Relaxed structures: Mg5Y3

One point defect at a time was put into Mg5Y3: Mg vacancy (site 1 of 3); Mg vacancy (site 2 of 3); Mg interstitial. The perfect cell has 32 atoms. Its lattice was held, and the atoms relaxed.

Mg5Y3 (Cmmm), relaxed in r2SCAN:
{"group": "Cmmm", "cell": {"a": 7.706, "b": 10.574, "c": 5.205}, "sites": [["Mg", "2b", 0, 0.5, 0], ["Mg", "4e", 0.25, 0.25, 0], ["Mg", "4h", 0.2481, 0.5, 0.5], ["Y", "2a", 0, 0, 0], ["Y", "4j", 0, 0.2604, 0.5]]}

Mg5Y3 (Cmmm), relaxed in PBEsol:
{"group": "Cmmm", "cell": {"a": 7.616, "b": 10.453, "c": 5.151}, "sites": [["Mg", "2b", 0, 0.5, 0], ["Mg", "4e", 0.25, 0.25, 0], ["Mg", "4h", 0.2485, 0.5, 0.5], ["Y", "2a", 0, 0, 0], ["Y", "4j", 0, 0.2597, 0.5]]}

A neutral Mg vacancy (site 1 of 3) in Mg5Y3 (Cmmm), 32-atom cell, relaxed in r2SCAN (doubtful: the result may have an error that comes from the set-up or the analysis):
{"group": "Fmmm", "cell": {"a": 10.41, "b": 15.412, "c": 21.147}, "sites": [["Mg", "4a", 0, 0, 0], ["Mg", "8c", 0, 0.25, 0.25], ["Mg", "16k", 0.25, 0.1289, 0.25], ["Mg", "16m", 0, 0.1234, 0.3838], ["Mg", "16m", 0, 0.1255, 0.1328], ["Mg", "16o", 0.226, 0.1207, 0.5], ["Y", "8h", 0, 0.2268, 0], ["Y", "8i", 0, 0, 0.2581], ["Y", "16j", 0.25, 0.25, 0.127], ["Y", "16n", 0.2401, 0, 0.1233]]}

A neutral Mg vacancy (site 1 of 3) in Mg5Y3 (Cmmm), 32-atom cell, relaxed in PBEsol (doubtful: the result may have an error that comes from the set-up or the analysis):
{"group": "Fmmm", "cell": {"a": 10.302, "b": 15.231, "c": 20.905}, "sites": [["Mg", "4a", 0, 0, 0], ["Mg", "8c", 0, 0.25, 0.25], ["Mg", "16k", 0.25, 0.1289, 0.25], ["Mg", "16m", 0, 0.1222, 0.3844], ["Mg", "16m", 0, 0.125, 0.1319], ["Mg", "16o", 0.227, 0.1196, 0.5], ["Y", "8h", 0, 0.2281, 0], ["Y", "8i", 0, 0, 0.2578], ["Y", "16j", 0.25, 0.25, 0.1266], ["Y", "16n", 0.2409, 0, 0.1242]]}

A neutral Mg vacancy (site 2 of 3) in Mg5Y3 (Cmmm), 32-atom cell, relaxed in r2SCAN:
{"group": "C2/m", "cell": {"a": 15.412, "b": 10.41, "c": 13.084, "beta": 126.08}, "sites": [["Mg", "2a", 0, 0, 0], ["Mg", "2b", 0, 0.5, 0], ["Mg", "2c", 0, 0, 0.5], ["Mg", "4i", 0.0018, 0.5, 0.7521], ["Mg", "4i", 0.0024, 0, 0.7515], ["Mg", "4i", 0.2343, 0, 0.488], ["Mg", "4i", 0.2465, 0, 0.9913], ["Mg", "8j", 0.1262, 0.2432, 0.2536], ["Mg", "8j", 0.1269, 0.2395, 0.7558], ["Y", "4i", 0.2404, 0.5, 0.7495], ["Y", "4i", 0.2458, 0.5, 0.2533], ["Y", "8j", 0.1145, 0.2663, 0.4896], ["Y", "8j", 0.1185, 0.2507, 0.9902]]}

A neutral Mg vacancy (site 2 of 3) in Mg5Y3 (Cmmm), 32-atom cell, relaxed in PBEsol:
{"group": "C2/m", "cell": {"a": 15.231, "b": 10.302, "c": 12.933, "beta": 126.08}, "sites": [["Mg", "2a", 0, 0, 0], ["Mg", "2b", 0, 0.5, 0], ["Mg", "2c", 0, 0, 0.5], ["Mg", "4i", 0.0013, 0.5, 0.7486], ["Mg", "4i", 0.002, 0, 0.7514], ["Mg", "4i", 0.2364, 0, 0.4926], ["Mg", "4i", 0.2482, 0, 0.9958], ["Mg", "8j", 0.126, 0.2463, 0.254], ["Mg", "8j", 0.1267, 0.2426, 0.7561], ["Y", "4i", 0.2433, 0.5, 0.7475], ["Y", "4i", 0.2477, 0.5, 0.2508], ["Y", "8j", 0.1151, 0.2644, 0.4912], ["Y", "8j", 0.1188, 0.2501, 0.9915]]}

A neutral Mg interstitial in Mg5Y3 (Cmmm), 32-atom cell, relaxed in r2SCAN (doubtful: the result may have an error that comes from the set-up or the analysis):
{"group": "P-1", "cell": {"a": 9.299, "b": 9.299, "c": 11.785, "alpha": 104.31, "beta": 104.31, "gamma": 111.92}, "sites": [["Mg", "1a", 0, 0, 0], ["Mg", "1f", 0.5, 0, 0.5], ["Mg", "1g", 0, 0.5, 0.5], ["Mg", "2i", 0.0025, 0.753, 0.7557], ["Mg", "2i", 0.1211, 0.3727, 0.9945], ["Mg", "2i", 0.1391, 0.8877, 0.4982], ["Mg", "2i", 0.2555, 0.0119, 0.2672], ["Mg", "2i", 0.2632, 0.5123, 0.7757], ["Mg", "2i", 0.3785, 0.1267, 0.0055], ["Mg", "2i", 0.3895, 0.6407, 0.5017], ["Mg", "2i", 0.4727, 0.6027, 0.0755], ["Mg", "2i", 0.4887, 0.2121, 0.7011], ["Y", "2i", 0.1261, 0.6229, 0.2582], ["Y", "2i", 0.1317, 0.1261, 0.7584], ["Y", "2i", 0.2334, 0.2716, 0.5052], ["Y", "2i", 0.2424, 0.7709, 0.0132], ["Y", "2i", 0.3644, 0.8676, 0.7417], ["Y", "2i", 0.368, 0.3734, 0.2415]]}

A neutral Mg interstitial in Mg5Y3 (Cmmm), 32-atom cell, relaxed in PBEsol (doubtful: the result may have an error that comes from the set-up or the analysis):
{"group": "P-1", "cell": {"a": 9.194, "b": 9.194, "c": 11.653, "alpha": 104.34, "beta": 104.34, "gamma": 111.85}, "sites": [["Mg", "1a", 0, 0, 0], ["Mg", "1f", 0.5, 0, 0.5], ["Mg", "1g", 0, 0.5, 0.5], ["Mg", "2i", 0.0025, 0.7524, 0.755], ["Mg", "2i", 0.12, 0.3713, 0.9941], ["Mg", "2i", 0.1362, 0.8849, 0.4977], ["Mg", "2i", 0.2538, 0.0105, 0.2641], ["Mg", "2i", 0.2605, 0.5107, 0.7714], ["Mg", "2i", 0.377, 0.1253, 0.0059], ["Mg", "2i", 0.3872, 0.6385, 0.5023], ["Mg", "2i", 0.4726, 0.6033, 0.0752], ["Mg", "2i", 0.4884, 0.2123, 0.7006], ["Y", "2i", 0.1273, 0.6236, 0.2575], ["Y", "2i", 0.1325, 0.1262, 0.7578], ["Y", "2i", 0.2348, 0.2685, 0.5033], ["Y", "2i", 0.2424, 0.7688, 0.0117], ["Y", "2i", 0.366, 0.8698, 0.7425], ["Y", "2i", 0.3686, 0.3748, 0.2421]]}
